Relaxed structures: Sb6S2Te7

One point defect at a time was put into Sb6S2Te7: Sb vacancy (next to 2 S and 4 Te); Te vacancy (site 2 of 4); S interstitial. The perfect cell has 30 atoms. Its lattice was held, and the atoms relaxed.

Sb6S2Te7 (P-1), relaxed in rVV10 (our DFT code):
{"group": "P-1", "cell": {"a": 4.303, "b": 10.468, "c": 11.317, "alpha": 80.36, "beta": 79.04, "gamma": 78.14}, "sites": [["S", "2i", 0.0353, 0.1671, 0.7635], ["Sb", "2i", 0.1247, 0.7087, 0.04], ["Sb", "2i", 0.2018, 0.296, 0.3], ["Sb", "2i", 0.4736, 0.6981, 0.3546], ["Te", "1g", 0, 0.5, 0.5], ["Te", "2i", 0.2811, 0.8719, 0.5657], ["Te", "2i", 0.331, 0.5015, 0.8369], ["Te", "2i", 0.3907, 0.1206, 0.0991]]}

Sb6S2Te7 (P-1), relaxed in LDA (CP2K):
{"group": "P-1", "cell": {"a": 4.189, "b": 10.109, "c": 11.016, "alpha": 95.1, "beta": 100.96, "gamma": 101.96}, "sites": [["S", "2i", 0.1989, 0.1596, 0.2365], ["Sb", "2i", 0.1656, 0.2902, 0.039], ["Sb", "2i", 0.1728, 0.701, 0.6449], ["Sb", "2i", 0.4997, 0.2991, 0.7004], ["Te", "1h", 0.5, 0.5, 0.5], ["Te", "2i", 0.1536, 0.8745, 0.4336], ["Te", "2i", 0.1679, 0.4985, 0.8377], ["Te", "2i", 0.4911, 0.8832, 0.1006]]}

A neutral Sb vacancy (next to 2 S and 4 Te) in Sb6S2Te7 (P-1), 30-atom cell, relaxed in rVV10 (our DFT code):
29
Lattice="0 -8.6052 0 10.2442 -2.1513 0.1088 1.3674 2.1513 11.0258" pbc="T T T"
Sb 7.268 -2.146 0.488
Sb 7.444 -6.463 0.588
Te 1.295 -2.151 1.032
Te 1.408 -6.455 1.133
Te 5.347 -8.593 1.834
Te 5.376 -4.297 1.837
S 8.961 -6.544 2.62
S 8.873 -2.047 2.609
Sb 3.36 -2.11 3.352
Sb 3.405 -6.508 3.452
Sb 7.719 -8.658 3.885
Sb 7.449 -4.283 4.13
Te 1.833 -4.29 4.827
Te 2.005 -0.022 4.905
Te 5.896 -2.122 5.542
Te 5.908 -6.445 5.565
Te 9.787 -8.648 6.339
Te 9.739 -4.293 6.347
Sb 3.874 -4.303 7.304
Sb 8.188 -6.486 7.761
Sb 8.099 -2.134 7.765
S 2.666 -6.25 8.495
S 2.705 -2.325 8.505
Te 6.332 -0.006 9.209
Te 6.305 -4.311 9.295
Te 10.278 -6.453 10.033
Te 10.282 -2.138 10.019
Sb 4.182 -6.437 10.496
Sb 4.218 -2.157 10.506

A neutral Sb vacancy (next to 2 S and 4 Te) in Sb6S2Te7 (P-1), 30-atom cell, relaxed in LDA (CP2K):
29
Lattice="0 -8.3781 0 9.8893 -2.0945 0.1101 1.3246 2.0945 10.7336" pbc="T T T"
Sb 7.031 -2.091 0.465
Sb 7.18 -6.29 0.562
Te 1.227 -2.099 1.03
Te 1.316 -6.276 1.126
Te 5.154 -8.367 1.771
Te 5.178 -4.191 1.762
S 8.7 -6.335 2.577
S 8.621 -2.035 2.558
Sb 3.307 -2.058 3.264
Sb 3.335 -6.336 3.352
Sb 7.442 -8.416 3.83
Sb 7.269 -4.158 3.974
Te 1.767 -4.185 4.709
Te 1.917 -0.025 4.753
Te 5.71 -6.278 5.406
Te 5.682 -2.07 5.384
Te 9.46 -8.418 6.166
Te 9.424 -4.169 6.166
Sb 3.712 -4.19 7.097
Sb 7.888 -6.307 7.576
Sb 7.806 -2.09 7.576
S 2.496 -6.08 8.281
S 2.524 -2.271 8.277
Te 6.11 -0.001 8.993
Te 6.096 -4.2 9.062
Te 9.953 -2.087 9.728
Te 9.979 -6.281 9.766
Sb 4.03 -6.265 10.245
Sb 4.056 -2.102 10.244

A neutral Te vacancy (site 2 of 4) in Sb6S2Te7 (P-1), 30-atom cell, relaxed in rVV10 (our DFT code):
29
Lattice="0 -8.6052 0 10.2442 -2.1513 0.1088 1.3674 2.1513 11.0258" pbc="T T T"
Sb 7.361 -2.092 0.429
Sb 7.25 -6.422 0.479
Te 1.454 -6.462 1.045
Te 1.328 -2.151 1.127
Te 5.296 -8.594 1.81
Te 5.392 -4.28 1.824
S 8.82 -2.004 2.499
S 8.825 -6.544 2.708
Sb 3.352 -6.492 3.308
Sb 3.361 -2.07 3.342
Sb 7.697 -8.576 3.791
Sb 7.364 -4.361 4.078
Te 1.902 -4.262 4.829
Te 1.908 0.005 4.799
Te 5.796 -6.409 5.578
Te 5.792 -2.188 5.574
Te 9.746 -8.64 6.26
Te 9.658 -4.291 6.498
Sb 4.139 -4.245 6.968
Sb 4.128 0.045 7.745
Sb 8.265 -6.507 7.845
Sb 8.188 -2.125 7.844
S 2.665 -6.6 8.433
S 2.758 -2.001 8.53
Te 6.305 -4.337 9.29
Te 10.324 -6.418 9.999
Te 10.267 -2.142 10.063
Sb 4.33 -6.768 10.377
Sb 4.218 -2.15 10.657

A neutral Te vacancy (site 2 of 4) in Sb6S2Te7 (P-1), 30-atom cell, relaxed in LDA (CP2K):
29
Lattice="0 -8.3781 0 9.8893 -2.0945 0.1101 1.3246 2.0945 10.7336" pbc="T T T"
Sb 7.108 -2.057 0.433
Sb 7.035 -6.257 0.472
Te 1.419 -6.301 1.002
Te 1.255 -2.088 1.104
Te 5.118 -8.378 1.748
Te 5.176 -4.169 1.768
S 8.556 -1.986 2.474
S 8.581 -6.339 2.646
Sb 3.295 -6.314 3.229
Sb 3.302 -2.029 3.252
Sb 7.419 -8.349 3.756
Sb 7.172 -4.234 3.971
Te 1.801 -4.156 4.673
Te 1.866 0.001 4.723
Te 5.603 -6.264 5.445
Te 5.593 -2.1 5.434
Te 9.439 -8.413 6.094
Te 9.328 -4.192 6.317
Sb 3.919 -4.132 6.824
Sb 3.938 0.039 7.469
Sb 7.87 -2.062 7.644
Sb 7.931 -6.358 7.651
S 2.512 -6.379 8.2
S 2.575 -1.986 8.264
Te 6.082 -4.212 9.039
Te 10.001 -6.256 9.748
Te 9.968 -2.094 9.777
Sb 4.175 -6.559 10.123
Sb 4.102 -2.045 10.33

A neutral S interstitial in Sb6S2Te7 (P-1), 30-atom cell, relaxed in rVV10 (our DFT code):
31
Lattice="0 -8.6052 0 10.2442 -2.1513 0.1088 1.3674 2.1513 11.0258" pbc="T T T"
Sb 7.244 -6.45 0.405
Sb 7.248 -2.149 0.477
S 1.004 -8.1 0.977
Te 1.496 -2.415 1.029
Te 1.228 -5.687 1.421
Te 5.26 -8.604 1.799
Te 5.309 -4.325 1.813
S 8.677 -6.446 2.745
S 8.711 -2.276 2.752
Sb 3.503 -2.101 3.296
Sb 3.461 -6.326 3.378
Sb 7.513 -8.44 3.967
Sb 7.546 -4.183 3.996
Te 1.88 0.025 4.716
Te 1.933 -4.24 4.869
Te 5.757 -6.523 5.614
Te 5.761 -2.19 5.601
Te 9.688 -8.652 6.239
Te 9.722 -4.324 6.272
Sb 3.878 0.121 7.026
Sb 3.93 -4.125 7.094
Sb 8.285 -6.491 7.733
Sb 8.204 -2.193 7.772
S 2.67 -6.622 8.354
S 2.714 -2.276 8.426
Te 6.341 -4.418 9.216
Te 6.347 -0.084 9.168
Te 10.236 -6.505 10.025
Te 10.226 -2.184 10.028
Sb 4.48 -2.238 10.447
Sb 4.245 -6.648 10.465

A neutral S interstitial in Sb6S2Te7 (P-1), 30-atom cell, relaxed in LDA (CP2K):
31
Lattice="0 -8.3781 0 9.8893 -2.0945 0.1101 1.3246 2.0945 10.7336" pbc="T T T"
Sb 7.044 -6.253 0.447
Sb 7.012 -2.063 0.442
S 0.977 -7.936 1.018
Te 1.393 -2.341 1.043
Te 1.134 -5.499 1.355
Te 5.09 -8.356 1.746
Te 5.126 -4.178 1.746
S 8.457 -6.168 2.654
S 8.444 -2.115 2.703
Sb 3.387 -2.073 3.222
Sb 3.358 -6.171 3.266
Sb 7.268 -8.454 3.886
Sb 7.277 -4.207 3.891
Te 1.781 0.025 4.579
Te 1.835 -4.141 4.732
Te 5.544 -6.304 5.45
Te 5.57 -2.093 5.47
Te 9.397 -8.43 6.092
Te 9.411 -4.211 6.097
Sb 3.78 -4.215 6.93
Sb 3.722 -0.001 6.851
Sb 7.971 -6.317 7.521
Sb 7.902 -2.142 7.569
S 2.536 -6.343 8.124
S 2.574 -2.141 8.168
Te 6.133 -0.055 8.917
Te 6.104 -4.277 8.987
Te 9.939 -6.292 9.751
Te 9.935 -2.08 9.76
Sb 4.292 -2.17 10.137
Sb 4.13 -6.451 10.202
